Relaxed structures: Ti3Te

A uniaxial stress strained Ti3Te along [001]. Positive strain is tensile. The atoms and the rest of the lattice relaxed, so that the only stress is the imposed one.

Ti3Te (Pm-3n), relaxed in PBEsol (our DFT code):
{"group": "Pm-3n", "cell": {"a": 5.128}, "sites": [["Te", "2a", 0, 0, 0], ["Ti", "6c", 0, 0.5, 0.25]]}

Ti3Te (Pm-3n), relaxed in r2SCAN+SOC (our DFT code):
{"group": "Pm-3n", "cell": {"a": 5.181}, "sites": [["Te", "2a", 0, 0, 0], ["Ti", "6c", 0, 0.5, 0.25]]}

Ti3Te (Pm-3n), relaxed in MS-PBEl (VASP):
{"group": "Pm-3n", "cell": {"a": 5.185}, "sites": [["Te", "2a", 0, 0, 0], ["Ti", "6c", 0, 0.5, 0.25]]}

Ti3Te (Pm-3n), relaxed in HSE06 (our DFT code):
{"group": "Pm-3n", "cell": {"a": 5.161}, "sites": [["Te", "2a", 0, 0, 0], ["Ti", "6c", 0, 0.5, 0.25]]}

Ti3Te (Pm-3n), -1% uniaxial strain along [001], relaxed in r2SCAN (our DFT code):
{"group": "P4_2/mmc", "cell": {"a": 5.195, "c": 5.129}, "sites": [["Te", "2c", 0, 0.5, 0], ["Ti", "2e", 0, 0, 0.25], ["Ti", "4k", 0.2514, 0.5, 0.5]]}

Ti3Te (Pm-3n), -1% uniaxial strain along [001], relaxed in PBEsol (our DFT code):
{"group": "P4_2/mmc", "cell": {"a": 5.142, "c": 5.077}, "sites": [["Te", "2c", 0, 0.5, 0], ["Ti", "2e", 0, 0, 0.25], ["Ti", "4k", 0.2515, 0.5, 0.5]]}

Ti3Te (Pm-3n), -1% uniaxial strain along [001], relaxed in r2SCAN+SOC (our DFT code):
{"group": "P4_2/mmc", "cell": {"a": 5.195, "c": 5.129}, "sites": [["Te", "2c", 0, 0.5, 0], ["Ti", "2e", 0, 0, 0.25], ["Ti", "4k", 0.2514, 0.5, 0.5]]}

Ti3Te (Pm-3n), -1% uniaxial strain along [001], relaxed in MS-PBEl (VASP):
{"group": "P4_2/mmc", "cell": {"a": 5.198, "c": 5.133}, "sites": [["Te", "2c", 0, 0.5, 0], ["Ti", "2e", 0, 0, 0.25], ["Ti", "4k", 0.251, 0.5, 0.5]]}

Ti3Te (Pm-3n), -1% uniaxial strain along [001], relaxed in HSE06 (our DFT code):
{"group": "P4_2/mmc", "cell": {"a": 5.191, "c": 5.11}, "sites": [["Te", "2c", 0, 0.5, 0], ["Ti", "2e", 0, 0, 0.25], ["Ti", "4k", 0.2532, 0.5, 0.5]]}

Ti3Te (Pm-3n), +1% uniaxial strain along [001], relaxed in r2SCAN (our DFT code):
{"group": "P4_2/mmc", "cell": {"a": 5.167, "c": 5.232}, "sites": [["Te", "2c", 0, 0.5, 0], ["Ti", "2e", 0, 0, 0.25], ["Ti", "4k", 0.2487, 0.5, 0.5]]}

Ti3Te (Pm-3n), +1% uniaxial strain along [001], relaxed in PBEsol (our DFT code):
{"group": "P4_2/mmc", "cell": {"a": 5.115, "c": 5.179}, "sites": [["Te", "2c", 0, 0.5, 0], ["Ti", "2e", 0, 0, 0.25], ["Ti", "4k", 0.2486, 0.5, 0.5]]}

Ti3Te (Pm-3n), +1% uniaxial strain along [001], relaxed in r2SCAN+SOC (our DFT code):
{"group": "P4_2/mmc", "cell": {"a": 5.168, "c": 5.233}, "sites": [["Te", "2c", 0, 0.5, 0], ["Ti", "2e", 0, 0, 0.25], ["Ti", "4k", 0.2487, 0.5, 0.5]]}

Ti3Te (Pm-3n), +1% uniaxial strain along [001], relaxed in MS-PBEl (VASP):
{"group": "P4_2/mmc", "cell": {"a": 5.173, "c": 5.237}, "sites": [["Te", "2c", 0, 0.5, 0], ["Ti", "2e", 0, 0, 0.25], ["Ti", "4k", 0.2491, 0.5, 0.5]]}

Ti3Te (Pm-3n), +1% uniaxial strain along [001], relaxed in HSE06 (our DFT code):
{"group": "P4_2/mmc", "cell": {"a": 5.134, "c": 5.213}, "sites": [["Te", "2c", 0, 0.5, 0], ["Ti", "2e", 0, 0, 0.25], ["Ti", "4k", 0.2471, 0.5, 0.5]]}

Ti3Te (Pm-3n), +2% uniaxial strain along [001], relaxed in r2SCAN (our DFT code):
{"group": "P4_2/mmc", "cell": {"a": 5.154, "c": 5.284}, "sites": [["Te", "2c", 0, 0.5, 0], ["Ti", "2e", 0, 0, 0.25], ["Ti", "4k", 0.2474, 0.5, 0.5]]}

Ti3Te (Pm-3n), +2% uniaxial strain along [001], relaxed in PBEsol (our DFT code):
{"group": "P4_2/mmc", "cell": {"a": 5.102, "c": 5.231}, "sites": [["Te", "2c", 0, 0.5, 0], ["Ti", "2e", 0, 0, 0.25], ["Ti", "4k", 0.2473, 0.5, 0.5]]}

Ti3Te (Pm-3n), +2% uniaxial strain along [001], relaxed in r2SCAN+SOC (our DFT code):
{"group": "P4_2/mmc", "cell": {"a": 5.155, "c": 5.285}, "sites": [["Te", "2c", 0, 0.5, 0], ["Ti", "2e", 0, 0, 0.25], ["Ti", "4k", 0.2474, 0.5, 0.5]]}

Ti3Te (Pm-3n), +2% uniaxial strain along [001], relaxed in MS-PBEl (VASP):
{"group": "P4_2/mmc", "cell": {"a": 5.161, "c": 5.289}, "sites": [["Te", "2c", 0, 0.5, 0], ["Ti", "2e", 0, 0, 0.25], ["Ti", "4k", 0.2482, 0.5, 0.5]]}

Ti3Te (Pm-3n), +2% uniaxial strain along [001], relaxed in HSE06 (our DFT code):
{"group": "P4_2/mmc", "cell": {"a": 5.117, "c": 5.264}, "sites": [["Te", "2c", 0, 0.5, 0], ["Ti", "2e", 0, 0, 0.25], ["Ti", "4k", 0.2455, 0.5, 0.5]]}

Ti3Te (Pm-3n), +2% uniaxial strain along [001], other dimensions held, relaxed in r2SCAN (our DFT code):
{"group": "P4_2/mmc", "cell": {"a": 5.18, "c": 5.284}, "sites": [["Te", "2c", 0, 0.5, 0], ["Ti", "2e", 0, 0, 0.25], ["Ti", "4k", 0.2479, 0.5, 0.5]]}

Ti3Te (Pm-3n), +2% uniaxial strain along [001], other dimensions held, relaxed in PBEsol (our DFT code):
{"group": "P4_2/mmc", "cell": {"a": 5.128, "c": 5.231}, "sites": [["Te", "2c", 0, 0.5, 0], ["Ti", "2e", 0, 0, 0.25], ["Ti", "4k", 0.2478, 0.5, 0.5]]}

Ti3Te (Pm-3n), +2% uniaxial strain along [001], other dimensions held, relaxed in r2SCAN+SOC (our DFT code):
{"group": "P4_2/mmc", "cell": {"a": 5.181, "c": 5.285}, "sites": [["Te", "2c", 0, 0.5, 0], ["Ti", "2e", 0, 0, 0.25], ["Ti", "4k", 0.2479, 0.5, 0.5]]}

Ti3Te (Pm-3n), +2% uniaxial strain along [001], other dimensions held, relaxed in MS-PBEl (VASP):
{"group": "P4_2/mmc", "cell": {"a": 5.185, "c": 5.289}, "sites": [["Te", "2c", 0, 0.5, 0], ["Ti", "2e", 0, 0, 0.25], ["Ti", "4k", 0.2485, 0.5, 0.5]]}

Ti3Te (Pm-3n), +2% uniaxial strain along [001], other dimensions held, relaxed in HSE06 (our DFT code):
{"group": "P4_2/mmc", "cell": {"a": 5.161, "c": 5.264}, "sites": [["Te", "2c", 0, 0.5, 0], ["Ti", "2e", 0, 0, 0.25], ["Ti", "4k", 0.2463, 0.5, 0.5]]}
